Relaxed structures: EuCdPb

Films of EuCdPb with (11-20) faces were cut to different thicknesses. Each has the bulk's composition, and bare surfaces. The in-plane lattice was held at the bulk's, and all atoms relaxed.

EuCdPb (P63mc), spin-polarized, relaxed in PBEsol:
{"group": "P6_3mc", "cell": {"a": 4.977, "c": 7.714}, "sites": [["Cd", "2b", "1/3", "2/3", 0.2035], ["Eu", "2a", 0, 0, 0.0008], ["Pb", "2b", "1/3", "2/3", 0.7893]]}

The (11-20) surface of EuCdPb (P63mc), 5.0 Å film, spin-polarized, relaxed in PBEsol:
12
Lattice="7.7143 0 0 0 8.6205 0 0 0 15.4884" pbc="T T F"
Cd 6.13 1.359 6.436
Pb 1.669 1.581 6.399
Pb 5.527 7.039 6.399
Cd 2.273 7.262 6.436
Eu 3.821 4.326 6.767
Eu 7.678 4.295 6.767
Eu 3.821 0.016 8.721
Eu 7.678 8.605 8.721
Pb 5.527 2.729 9.089
Cd 2.273 2.952 9.052
Cd 6.13 5.669 9.052
Pb 1.669 5.891 9.089

The (11-20) surface of EuCdPb (P63mc), 7.5 Å film, spin-polarized, relaxed in PBEsol:
18
Lattice="7.7143 0 0 0 8.6205 0 0 0 17.9769" pbc="T T F"
Pb 1.6 1.561 6.243
Pb 5.457 7.059 6.243
Cd 6.341 1.269 6.477
Cd 2.484 7.352 6.477
Eu 3.806 4.078 6.616
Eu 7.663 4.542 6.616
Eu 3.914 0.337 8.988
Cd 1.47 2.711 8.988
Pb 5.985 2.917 8.988
Pb 2.128 5.704 8.988
Cd 5.327 5.91 8.988
Eu 0.056 8.283 8.988
Eu 3.806 4.078 11.361
Eu 7.663 4.542 11.361
Cd 6.341 1.269 11.5
Cd 2.484 7.352 11.5
Pb 1.6 1.561 11.734
Pb 5.457 7.059 11.734

The (11-20) surface of EuCdPb (P63mc), 10.0 Å film, spin-polarized, relaxed in PBEsol:
24
Lattice="7.7143 0 0 0 8.6205 0 0 0 20.4653" pbc="T T F"
Pb 1.657 1.583 6.311
Pb 5.514 7.037 6.311
Cd 6.311 1.247 6.44
Cd 2.454 7.374 6.44
Eu 3.772 4.289 6.605
Eu 7.629 4.332 6.605
Pb 5.469 2.856 8.933
Pb 1.612 5.764 8.933
Eu 0.007 0.003 8.972
Cd 2.169 2.823 8.992
Cd 6.026 5.798 8.992
Eu 3.864 8.618 8.972
Pb 1.612 1.454 11.533
Cd 6.026 1.488 11.473
Eu 0.007 4.313 11.493
Eu 3.864 4.307 11.493
Cd 2.169 7.133 11.473
Pb 5.469 7.167 11.533
Eu 7.629 0.021 13.86
Eu 3.772 8.599 13.86
Cd 2.454 3.063 14.025
Cd 6.311 5.557 14.025
Pb 5.514 2.727 14.155
Pb 1.657 5.894 14.155
